Relaxed structures: HfV2O6

Biaxial strain was applied to HfV2O6 in the (100) plane. Positive strain is tensile. Indices refer to the conventional cell of the ordered crystal (C222). On the hexagonal axes of the simpler crystal in which V and Hf aren't told apart, (100) is of the type {11-20}. The atoms and the rest of the lattice relaxed, so that the only stress is the imposed one.

HfV2O6 (C222), -1% biaxial strain in the (100) plane, spin-polarized, relaxed in PBE (VASP):
{"group": "C222", "cell": {"a": 5.726, "b": 10.184, "c": 6.347}, "sites": [["Hf", "2b", 0, 0.5, 0], ["O", "4h", 0, 0.2235, 0.5], ["O", "8l", 0.1953, 0.3894, 0.8225], ["V", "4k", 0.25, 0.25, 0.6604]]}

HfV2O6 (C222), -2% biaxial strain in the (100) plane, spin-polarized, relaxed in PBE (VASP):
{"group": "C222", "cell": {"a": 5.803, "b": 10.081, "c": 6.283}, "sites": [["Hf", "2b", 0, 0.5, 0], ["O", "4h", 0, 0.2231, 0.5], ["O", "8l", 0.196, 0.3903, 0.8215], ["V", "4k", 0.25, 0.25, 0.6577]]}

HfV2O6 (C222), -3% biaxial strain in the (100) plane, spin-polarized, relaxed in PBE (VASP):
{"group": "C222", "cell": {"a": 5.88, "b": 9.978, "c": 6.219}, "sites": [["Hf", "2b", 0, 0.5, 0], ["O", "4h", 0, 0.2228, 0.5], ["O", "8l", 0.1967, 0.3912, 0.8204], ["V", "4k", 0.25, 0.25, 0.6548]]}

HfV2O6 (C222), -3% biaxial strain in the (100) plane, other dimensions held, spin-polarized, relaxed in PBE (VASP):
{"group": "C222", "cell": {"a": 5.649, "b": 9.978, "c": 6.219}, "sites": [["Hf", "2b", 0, 0.5, 0], ["O", "4h", 0, 0.2233, 0.5], ["O", "8l", 0.2083, 0.3931, 0.8241], ["V", "4k", 0.25, 0.25, 0.6621]]}
